Relaxed structures: K2N2Cl

Films of K2N2Cl with (010) faces were cut to different thicknesses. Each has the bulk's composition, and bare surfaces. Indices refer to the conventional cell of the ordered crystal (C2/m). The in-plane lattice was held at the bulk's, and all atoms relaxed.

The (010) surface of K2N2Cl (C2/m), 6.3 Å film, relaxed in r2SCAN:
15
Lattice="8.0105 -0.0241 0 -2.8703 6.9334 0 0 0 17.1961" pbc="T T F"
Cl -1.435 3.467 6.339
N 3.532 0.311 6.697
K 1.262 1.954 6.662
K 3.878 4.956 6.662
N 1.608 6.599 6.697
Cl 0 0 8.598
K 5.337 1.712 8.598
N 3.065 3.11 8.598
N 2.075 3.8 8.598
K -0.197 5.197 8.598
N 3.532 0.311 10.499
K 1.262 1.954 10.534
K 3.878 4.956 10.534
N 1.608 6.599 10.499
Cl -1.435 3.467 10.857

The (010) surface of K2N2Cl (C2/m), 6.3 Å film, relaxed in PBEsol:
15
Lattice="7.9653 -0.0003 0 -2.8337 6.8752 0 0 0 17.1961" pbc="T T F"
Cl -1.417 3.438 6.36
N 3.507 0.325 6.722
K 1.254 1.938 6.688
K 3.878 4.937 6.688
N 1.624 6.55 6.722
Cl 0 0 8.598
K 5.32 1.723 8.598
N 3.064 3.095 8.598
N 2.067 3.78 8.598
K -0.188 5.152 8.598
N 3.507 0.325 10.474
K 1.254 1.938 10.508
K 3.878 4.937 10.508
N 1.624 6.55 10.474
Cl -1.417 3.438 10.836

The (010) surface of K2N2Cl (C2/m), 8.4 Å film, relaxed in r2SCAN:
20
Lattice="8.0105 -0.0241 0 -2.8703 6.9334 0 0 0 19.2942" pbc="T T F"
Cl -1.435 3.467 6.404
N 3.537 0.317 6.615
N 1.604 6.592 6.615
K 1.241 1.968 6.69
K 3.899 4.941 6.69
Cl 0 0 8.53
K 5.301 1.628 8.609
K -0.161 5.281 8.609
N 3.064 3.128 8.701
N 2.076 3.781 8.701
N 3.511 0.315 10.593
N 1.629 6.595 10.593
K 1.275 1.815 10.686
K 3.866 5.095 10.686
Cl -1.435 3.467 10.765
K 5.334 1.474 12.604
K -0.194 5.435 12.604
N 3.039 3.125 12.679
N 2.101 3.784 12.679
Cl 0 0 12.89

The (010) surface of K2N2Cl (C2/m), 8.4 Å film, relaxed in PBEsol:
20
Lattice="7.9653 -0.0003 0 -2.8337 6.8752 0 0 0 19.2942" pbc="T T F"
Cl -1.417 3.438 6.432
N 3.511 0.331 6.651
K 1.232 1.952 6.73
K 3.899 4.923 6.73
N 1.62 6.544 6.651
Cl 0 0 8.541
K 5.282 1.641 8.614
K -0.151 5.234 8.614
N 3.064 3.113 8.716
N 2.068 3.762 8.716
N 3.485 0.324 10.578
N 1.647 6.551 10.578
K 1.266 1.797 10.68
K 3.865 5.078 10.68
Cl -1.417 3.438 10.753
K 5.316 1.485 12.564
N 3.037 3.107 12.643
N 2.094 3.768 12.643
K -0.185 5.39 12.564
Cl 0 0 12.862

The (010) surface of K2N2Cl (C2/m), 10.5 Å film, relaxed in r2SCAN:
25
Lattice="8.0105 -0.0241 0 -2.8703 6.9334 0 0 0 21.3922" pbc="T T F"
Cl -1.435 3.467 6.369
N 3.536 0.317 6.589
N 1.605 6.593 6.589
K 1.224 1.941 6.652
K 3.916 4.968 6.652
Cl 0 0 8.569
K 5.314 1.629 8.581
N 3.056 3.114 8.598
N 2.084 3.795 8.598
K -0.174 5.28 8.581
N 3.524 0.313 10.696
K 1.304 1.908 10.696
Cl -1.435 3.467 10.696
K 3.836 5.002 10.696
N 1.617 6.597 10.696
Cl 0 0 12.823
K 5.314 1.629 12.811
N 3.056 3.114 12.795
N 2.084 3.795 12.795
K -0.174 5.28 12.811
K 1.224 1.941 14.74
K 3.916 4.968 14.74
N 3.536 0.317 14.803
N 1.605 6.593 14.803
Cl -1.435 3.467 15.024

The (010) surface of K2N2Cl (C2/m), 10.5 Å film, relaxed in PBEsol:
25
Lattice="7.9653 -0.0003 0 -2.8337 6.8752 0 0 0 21.3922" pbc="T T F"
Cl -1.417 3.438 6.4
N 3.511 0.331 6.633
N 1.621 6.544 6.633
K 1.216 1.924 6.696
K 3.916 4.951 6.696
Cl 0 0 8.587
K 5.298 1.646 8.593
N 3.057 3.102 8.611
N 2.074 3.773 8.611
K -0.167 5.229 8.593
N 3.499 0.326 10.696
K 1.297 1.891 10.696
Cl -1.417 3.438 10.696
K 3.834 4.984 10.696
N 1.632 6.549 10.696
Cl 0 0 12.805
K 5.298 1.646 12.799
N 3.057 3.102 12.781
N 2.074 3.773 12.781
K -0.167 5.229 12.799
K 1.216 1.924 14.696
K 3.916 4.951 14.696
N 3.511 0.331 14.759
N 1.621 6.544 14.759
Cl -1.417 3.438 14.992

The (010) surface of K2N2Cl (C2/m), 12.6 Å film, relaxed in r2SCAN:
30
Lattice="8.0105 -0.0241 0 -2.8703 6.9334 0 0 0 23.4903" pbc="T T F"
Cl -1.435 3.467 6.351
N 3.537 0.318 6.607
N 1.603 6.592 6.607
K 1.232 1.944 6.65
K 3.909 4.965 6.65
Cl 0 0 8.55
K 5.324 1.644 8.573
N 3.056 3.114 8.601
N 2.084 3.795 8.601
K -0.184 5.265 8.573
N 3.527 0.32 10.594
N 1.613 6.589 10.594
K 1.291 1.901 10.684
Cl -1.435 3.467 10.735
K 3.85 5.009 10.684
Cl 0 0 12.755
K 5.285 1.542 12.807
K -0.145 5.367 12.807
N 3.048 3.122 12.896
N 2.092 3.787 12.896
N 3.519 0.328 14.89
K 1.252 1.798 14.918
Cl -1.435 3.467 14.94
K 3.889 5.111 14.918
N 1.621 6.581 14.89
K 5.344 1.498 16.84
K -0.203 5.411 16.84
N 3.039 3.125 16.884
N 2.102 3.784 16.884
Cl 0 0 17.139

The (010) surface of K2N2Cl (C2/m), 12.6 Å film, relaxed in PBEsol:
30
Lattice="7.9653 -0.0003 0 -2.8337 6.8752 0 0 0 23.4903" pbc="T T F"
Cl -1.417 3.438 6.395
N 3.511 0.331 6.659
K 1.224 1.928 6.704
K 3.908 4.947 6.704
N 1.62 6.544 6.659
Cl 0 0 8.575
K 5.307 1.659 8.593
N 3.056 3.099 8.63
N 2.075 3.776 8.63
K -0.175 5.216 8.593
N 3.501 0.331 10.593
N 1.631 6.544 10.593
K 1.281 1.88 10.691
Cl -1.417 3.438 10.744
K 3.851 4.995 10.691
Cl 0 0 12.746
K 5.267 1.557 12.799
K -0.136 5.318 12.799
N 3.048 3.107 12.897
N 2.084 3.768 12.897
N 3.492 0.338 14.86
K 1.242 1.778 14.897
Cl -1.417 3.438 14.915
K 3.89 5.097 14.897
N 1.639 6.537 14.86
K 5.325 1.509 16.786
N 3.037 3.107 16.831
N 2.094 3.768 16.831
K -0.193 5.366 16.786
Cl 0 0 17.095
